Computed properties of CoVS3 (P21/m)

The starting structure is a calculated one from the Alexandria database (agm005750060).

How was it computed?
Structure relaxed by r2SCAN in the program VASP. Also run on that structure: WC (Quantum ESPRESSO). Relaxed separately: PBEsol (VASP) and the machine-learned potential MACE-MPA-0.

Computing times, on virtual CPUs of a shared Intel Xeon server
Method | k-points | One run
r2SCAN (VASP) | 6×10×4 | not given
r2SCAN (GPAW) | 6×10×4 | 5.1 min on 8 CPUs
PBEsol (VASP) | 6×10×4 | not given
WC (Quantum ESPRESSO) | 6×10×4 | not given
LAK (VASP) | 6×10×4 | not given
MACE-MPA-0 | n/a | under 1 s on 1 CPU
PBEsol+DMFT (w2dynamics) | 10×6×4 | not given
One run is the wall time to compute the 10-atom cell from scratch, at fixed geometry with those k-points, plus any analysis of its bands, orbitals and charges, which differs between methods. DMFT's k-points and times are for primitive cells, which can have fewer atoms, and one run covers its bands and all the iterations of its loop.

The properties listed below are for a state with no moment on Co. The formation energy's elemental references include the S8 molecule. The density of states is a broadened average over interpolated bands, and can be 20% or more from the value at the Fermi level itself.

Where are the atoms?
Monoclinic, P21/m (No. 11), with a = 5.955 Å, b = 3.280 Å, c = 8.022 Å, β = 105.5°
S 2e (0.738, 3/4, 0.003), 2e (0.031, 1/4, 0.347), 2e (0.487, 1/4, 0.652)
V 2e (0.124, 3/4, 0.143)
Co 2e (0.732, 1/4, 0.486)

What does the calculation predict?
Property | r2SCAN | PBEsol | MACE-MPA-0 | WC
Formation energy (eV/atom) | −0.815 | −0.814 | −0.675 | n/a
Volume per atom (Å³) | 15.10 | 14.32 | 15.43 | n/a
Bulk modulus (GPa) | n/a | n/a | 66 | n/a
Density of states within 0.4 eV of E_F (states/eV per atom) | 0.47 | 0.52 | n/a | 0.55

It has no band gap in r2SCAN, and the states at the Fermi level are mainly V d and Co d. The hybrid HSE06 in the program VASP has no result, as it failed a test of convergence. Dynamical mean-field theory (PBEsol+DMFT in w2dynamics; U = 7.3 eV and J = 0.88 eV on Co d; U = 4.9 eV and J = 0.64 eV on V d; a static U of 3 eV on S p) describes the paramagnet at 600 K. Such results depend on U and J, and some true Mott insulators stay metals. The paramagnet is a Fermi liquid. It has a mass enhancement of 1.4 and no large unscreened d moment.

What is known of its stability?
At 0 K, MACE-MPA-0 finds it unstable, with imaginary vibration in a supercell of 80 atoms (down to 43i cm⁻¹).